Relaxed structures: ZnGeAs2

In ZnGeAs2, every Zn atom was replaced by Be or Cd. Each began in the structure of ZnGeAs2, and the atoms and the lattice relaxed within its symmetry.

ZnGeAs2 (I-42d), relaxed in r2SCAN (our DFT code):
{"group": "I-42d", "cell": {"a": 5.673, "c": 11.2}, "sites": [["As", "8d", 0.249, 0.75, 0.625], ["Ge", "4b", 0, 0, 0.5], ["Zn", "4a", 0, 0, 0]]}

ZnGeAs2 (I-42d), relaxed in PBEsol+D3(BJ) (VASP):
{"group": "I-42d", "cell": {"a": 5.609, "c": 11.104}, "sites": [["As", "8d", 0.2472, 0.75, 0.125], ["Ge", "4b", 0, 0, 0.5], ["Zn", "4a", 0, 0, 0]]}

BeGeAs2 (I-42d), relaxed in PBEsol (our DFT code):
{"group": "I-42d", "cell": {"a": 5.379, "c": 10.824}, "sites": [["As", "8d", 0.2184, 0.75, 0.125], ["Be", "4a", 0, 0, 0], ["Ge", "4b", 0, 0, 0.5]]}

BeGeAs2 (I-42d), relaxed in PBEsol+D3(BJ) (VASP):
{"group": "I-42d", "cell": {"a": 5.336, "c": 10.742}, "sites": [["As", "8d", 0.2162, 0.75, 0.125], ["Be", "4a", 0, 0, 0], ["Ge", "4b", 0, 0, 0.5]]}

CdGeAs2 (I-42d), relaxed in PBEsol+D3(BJ) (VASP):
{"group": "I-42d", "cell": {"a": 5.897, "c": 11.213}, "sites": [["As", "8d", 0.2258, 0.75, 0.625], ["Cd", "4a", 0, 0, 0], ["Ge", "4b", 0, 0, 0.5]]}

CdGeAs2 (I-42d), held on the lattice of ZnGeAs2, relaxed in r2SCAN (our DFT code):
{"group": "I-42d", "cell": {"a": 5.673, "c": 11.2}, "sites": [["As", "8d", 0.2236, 0.75, 0.625], ["Cd", "4a", 0, 0, 0], ["Ge", "4b", 0, 0, 0.5]]}

CdGeAs2 (I-42d), held on the lattice of ZnGeAs2, relaxed in PBEsol (our DFT code):
{"group": "I-42d", "cell": {"a": 5.655, "c": 11.187}, "sites": [["As", "8d", 0.2264, 0.75, 0.625], ["Cd", "4a", 0, 0, 0], ["Ge", "4b", 0, 0, 0.5]]}

CdGeAs2 (I-42d), held on the lattice of ZnGeAs2, relaxed in PBEsol+D3(BJ) (VASP):
{"group": "I-42d", "cell": {"a": 5.609, "c": 11.104}, "sites": [["As", "8d", 0.2274, 0.75, 0.625], ["Cd", "4a", 0, 0, 0], ["Ge", "4b", 0, 0, 0.5]]}
